Computed properties of ZnSnBi2 (P4/mmm)

The starting structure is that of TlBi (Pm-3m), with Tl replaced by equal parts of Zn and Sn in one ordered arrangement.

Method
The geometry is from PBEsol (VASP, 500 eV cutoff) under symmetry constraints. Single-point runs followed with all-electron PBE+SOC (FLEUR). Values from the machine-learned potential PET-MAD-S 1.6 follow a separate relaxation.

Computing times, on virtual CPUs of a shared server
Method | k-points | One run
PBEsol (VASP) | 10×10×6 | not given
PBE+SOC (FLEUR) | 10×10×6 | 16 min on 2 CPUs
r2SCAN (VASP) | 10×10×6 | not given
PET-MAD-S 1.6 | n/a | under 1 s on 1 CPU
One run is the wall time to compute the 4-atom cell from scratch, at fixed geometry with those k-points, plus any analysis of its bands, orbitals and charges, which differs between methods.

A machine-learned potential finds that this structure, once disturbed, distorts and gains at least 30 meV per atom. The density of states is a broadened average over interpolated bands, and can be 20% or more from the value at the Fermi level itself. The Fermi velocity is from interpolated bands, which at times puts it 10 to 20% too low.

Properties
Property | Method and value
Formation energy (eV/atom) | PBEsol gives 0.137, PET-MAD-S 1.6 gives 0.274
Volume per atom (Å³) | PBEsol gives 25.88, PET-MAD-S 1.6 gives 26.78
Density of states at E_F (states/eV per atom) | PBEsol gives 0.52, PBE+SOC gives 0.54
Mean Fermi velocity (10⁵ m/s) | PBEsol gives 9.9, PBE+SOC gives 8.7

It has no band gap in PBEsol.

Stability
At 0 K, PET-MAD-S 1.6 finds it unstable, with imaginary vibration at the zone centre (down to 35i cm⁻¹). In PBEsol it is unstable against its elements.

Structure
The crystal is tetragonal (P4/mmm). Its primitive cell in POSCAR format:
ZnSnBi2
1.0
3.8383 0 0
0 3.8383 0
0 0 7.0275
Zn Sn Bi
1 1 2
Direct
0 0 0.5
0 0 0
0.5 0.5 0.2716
0.5 0.5 0.7284